Relaxed structures: Zr2Nb

One point defect at a time was put into Zr2Nb: Zr vacancy (13-fold site); Nb vacancy; Zr-on-Nb antisite. The perfect cell has 24 atoms. Its lattice was held, and the atoms relaxed.

Zr2Nb (P4/nmm), relaxed in r2SCAN:
{"group": "P4/nmm", "origin": 2, "cell": {"a": 3.346, "c": 11.549}, "sites": [["Nb", "2c", 0.25, 0.25, 0.4373], ["Zr", "2c", 0.25, 0.25, 0.0916], ["Zr", "2c", 0.25, 0.25, 0.724]]}

Zr2Nb (P4/nmm), relaxed in PBEsol:
{"group": "P4/nmm", "origin": 2, "cell": {"a": 3.308, "c": 11.304}, "sites": [["Nb", "2c", 0.25, 0.25, 0.4351], ["Zr", "2c", 0.25, 0.25, 0.0908], ["Zr", "2c", 0.25, 0.25, 0.7261]]}

A neutral Zr vacancy (13-fold site) in Zr2Nb (P4/nmm), 24-atom cell, relaxed in r2SCAN:
{"group": "I4mm", "cell": {"a": 6.692, "c": 23.098}, "sites": [["Nb", "2a", 0, 0, 0.2157], ["Nb", "2a", 0, 0, 0.7164], ["Nb", "4b", 0, 0.5, 0.2221], ["Nb", "8c", 0.249, 0.249, 0.2824], ["Zr", "2a", 0, 0, 0.0446], ["Zr", "2a", 0, 0, 0.5493], ["Zr", "2a", 0, 0, 0.8624], ["Zr", "4b", 0, 0.5, 0.0426], ["Zr", "4b", 0, 0.5, 0.3604], ["Zr", "8c", 0.247, 0.247, 0.9531], ["Zr", "8c", 0.2494, 0.2494, 0.6392]]}

A neutral Zr vacancy (13-fold site) in Zr2Nb (P4/nmm), 24-atom cell, relaxed in PBEsol:
{"group": "I4mm", "cell": {"a": 6.616, "c": 22.608}, "sites": [["Nb", "2a", 0, 0, 0.2165], ["Nb", "2a", 0, 0, 0.716], ["Nb", "4b", 0, 0.5, 0.2211], ["Nb", "8c", 0.2498, 0.2498, 0.7847], ["Zr", "2a", 0, 0, 0.041], ["Zr", "2a", 0, 0, 0.5498], ["Zr", "2a", 0, 0, 0.8648], ["Zr", "4b", 0, 0.5, 0.0417], ["Zr", "4b", 0, 0.5, 0.3628], ["Zr", "8c", 0.2355, 0.2355, 0.4517], ["Zr", "8c", 0.2481, 0.2481, 0.1381]]}

A neutral Nb vacancy in Zr2Nb (P4/nmm), 24-atom cell, relaxed in r2SCAN:
{"group": "I4mm", "cell": {"a": 6.692, "c": 23.098}, "sites": [["Nb", "2a", 0, 0, 0.7189], ["Nb", "4b", 0, 0.5, 0.2168], ["Nb", "8c", 0.2456, 0.2456, 0.7795], ["Zr", "2a", 0, 0, 0.0423], ["Zr", "2a", 0, 0, 0.3622], ["Zr", "2a", 0, 0, 0.5499], ["Zr", "2a", 0, 0, 0.8639], ["Zr", "4b", 0, 0.5, 0.0487], ["Zr", "4b", 0, 0.5, 0.3594], ["Zr", "8c", 0.2404, 0.2404, 0.1401], ["Zr", "8c", 0.2459, 0.2459, 0.4542]]}

A neutral Nb vacancy in Zr2Nb (P4/nmm), 24-atom cell, relaxed in PBEsol:
{"group": "I4mm", "cell": {"a": 6.616, "c": 22.608}, "sites": [["Nb", "2a", 0, 0, 0.7172], ["Nb", "4b", 0, 0.5, 0.2161], ["Nb", "8c", 0.2467, 0.2467, 0.7803], ["Zr", "2a", 0, 0, 0.0414], ["Zr", "2a", 0, 0, 0.3631], ["Zr", "2a", 0, 0, 0.5495], ["Zr", "2a", 0, 0, 0.8647], ["Zr", "4b", 0, 0.5, 0.0481], ["Zr", "4b", 0, 0.5, 0.3608], ["Zr", "8c", 0.2401, 0.2401, 0.1393], ["Zr", "8c", 0.2468, 0.2468, 0.4545]]}

A neutral Zr-on-Nb antisite in Zr2Nb (P4/nmm), 24-atom cell, relaxed in r2SCAN:
{"group": "I4mm", "cell": {"a": 6.692, "c": 23.098}, "sites": [["Nb", "2a", 0, 0, 0.719], ["Nb", "4b", 0, 0.5, 0.2185], ["Nb", "8c", 0.2438, 0.2438, 0.783], ["Zr", "2a", 0, 0, 0.0452], ["Zr", "2a", 0, 0, 0.2178], ["Zr", "2a", 0, 0, 0.3624], ["Zr", "2a", 0, 0, 0.5446], ["Zr", "2a", 0, 0, 0.8636], ["Zr", "4b", 0, 0.5, 0.0454], ["Zr", "4b", 0, 0.5, 0.3621], ["Zr", "8c", 0.245, 0.245, 0.6367], ["Zr", "8c", 0.249, 0.249, 0.4542]]}

A neutral Zr-on-Nb antisite in Zr2Nb (P4/nmm), 24-atom cell, relaxed in PBEsol:
{"group": "I4mm", "cell": {"a": 6.616, "c": 22.608}, "sites": [["Nb", "2a", 0, 0, 0.718], ["Nb", "4b", 0, 0.5, 0.2176], ["Nb", "8c", 0.2452, 0.2452, 0.784], ["Zr", "2a", 0, 0, 0.045], ["Zr", "2a", 0, 0, 0.2166], ["Zr", "2a", 0, 0, 0.3637], ["Zr", "2a", 0, 0, 0.544], ["Zr", "2a", 0, 0, 0.8645], ["Zr", "4b", 0, 0.5, 0.0449], ["Zr", "4b", 0, 0.5, 0.3633], ["Zr", "8c", 0.2453, 0.2453, 0.6356], ["Zr", "8c", 0.2499, 0.2499, 0.4545]]}
